Crystal record: Hf5Ni9Si4P3 (P-6)

The starting structure is that of Sc5Pt9Si7 (P-6), with Pt replaced by Ni, Sc replaced by Hf, and the Si on one of its sites replaced by P.

Method
VASP relaxed the atoms and the lattice in PBE, with PBE PAW potentials (Si, P, Ni_pv, Hf_pv), a 520 eV cutoff, Gaussian smearing of 0.1 eV and 3×3×7 k-points along the computed cell's own vectors. The spins are collinear and spin–orbit coupling is left out, so no moment has an orbital part. An atom's moment is the part within a sphere round it, so the atoms' moments needn't add up to the cell's.

Computing times, on virtual CPUs of a shared server
Method | k-points | Work | Runs | Total CPU time
PBE (VASP) | 3×3×7 | 1 cell of 21 atoms, relaxed | 5 | 3.8 h
A total includes any relaxation, mostly from another method's geometry, and further runs for band edges, spin states, other properties or references, whose cells and meshes can differ.

The PBE formation energy is against the pure elements, each relaxed by the same method, and has no fitted corrections. In a test on known compounds, such values lay typically 0.05 eV per atom from measured enthalpies, and over 0.18 in one case of ten. It doesn't show whether the crystal is stable against other compounds.

Structure
The crystal is hexagonal (P-6). Its 21-atom cell in extended XYZ format, in Å:
21
Lattice="9.4414 0 0 -4.7207 8.1765 0 0 0 3.6785" pbc="T T T"
Si 1.381 1.591 1.839
Si 7.373 0.401 1.839
Si 5.408 6.185 1.839
Si 4.721 2.725 0
P 2.124 5.29 0
P -0.922 7.371 0
P -1.202 3.692 0
Ni -2.361 7.669 1.839
Ni -0.741 2.297 1.839
Ni 3.102 6.386 1.839
Ni 0.964 3.242 0
Ni 1.431 7.391 0
Ni -2.395 5.72 0
Ni 2.757 1.38 0
Ni 6.868 1.697 0
Ni 4.538 5.099 0
Hf 0 0 0
Hf 0 5.451 1.839
Hf 6.365 3.717 1.839
Hf 4.757 0.805 1.839
Hf 3.04 3.654 1.839

Spin moments in μB, in the same order of atoms:
PBE: 0.00 0.00 0.00 0.00 0.00 0.00 0.00 0.00 0.00 0.00 0.00 0.00 0.00 0.00 0.00 0.00 0.00 0.00 0.00 0.00 0.00

Results
Net spin moment of the 21-atom cell: PBE gives 0.00 μB
Formation energy: PBE gives −0.842 eV/atom
Volume: PBE gives 13.52 Å³ per atom

In PBE the state given has no atom with a moment of 0.1 μB or more, and no gap or one of under 0.1 eV. Its spins started with sizes of 1.5 μB on Ni. The crystal was first relaxed from a start with parallel spins, and two other patterns of signs were then tried at that geometry. Both ended with much the same moments as the first. An order that wasn't tried may lie lower. The relaxation kept the symmetry of the atoms and their starting spins. Any distortions of under 0.02 Å were then averaged out.